Crystal record: Nb2VW9 (Immm)

Nb2VW9 was derived from VW3 (Fm-3m) by replacing 66.7% of the V by Nb in an ordered pattern.

r2SCAN: meta-GGA DFT, gave the structure
PET-OMAD-S: machine-learned potential, relaxed for itself

Computing times, on virtual CPUs of a shared AMD EPYC server
Method | k-points | One run
r2SCAN | 8×8×8 | 3.4 min on 1 CPU
r2SCAN+SOC | 8×8×8 | 3.1 min on 4 CPUs
PET-OMAD-S | n/a | under 1 s on 1 CPU
One run is the wall time to compute the 12-atom cell from scratch, at fixed geometry with those k-points, plus any analysis of its bands, orbitals and charges, which differs between methods.

The density of states is a broadened average over interpolated bands, and can be 20% or more from the value at the Fermi level itself. A review of the runs doubts the density of states, as the average over energy may be far from the value at the Fermi level itself, and can even change the other way.

{"space_group": "Immm (No. 71)", "abc_angstrom": [4.488, 6.347, 13.45], "angles": [90, 90, 90], "sites": [["Nb", "4i", 0, 0, 0.3334], ["V", "2a", 0, 0, 0], ["W", "4j", 0.5, 0, 0.1653], ["W", "2d", 0, 0.5, 0], ["W", "4h", 0.5, 0.2455, 0], ["W", "8l", 0, 0.2476, 0.1648]]}

Property | r2SCAN | PET-OMAD-S
Formation energy (eV/atom) | −0.064 | −0.045
Volume per atom (Å³) | 15.96 | 15.75
Bulk modulus (GPa) | 284 | 261
Density of states within 0.4 eV of E_F (states/eV per atom) | 0.42 | n/a
Shear modulus (GPa) | 125 | 99
Debye temperature from elasticity (K) | 366 | 326

It has no band gap in r2SCAN.

At 0 K, PBEsol in a DFT program finds no imaginary vibration at the zone centre. Its r2SCAN energy of mixing from VW3 and NbW3 in the Fm-3m structure is +9 meV/atom.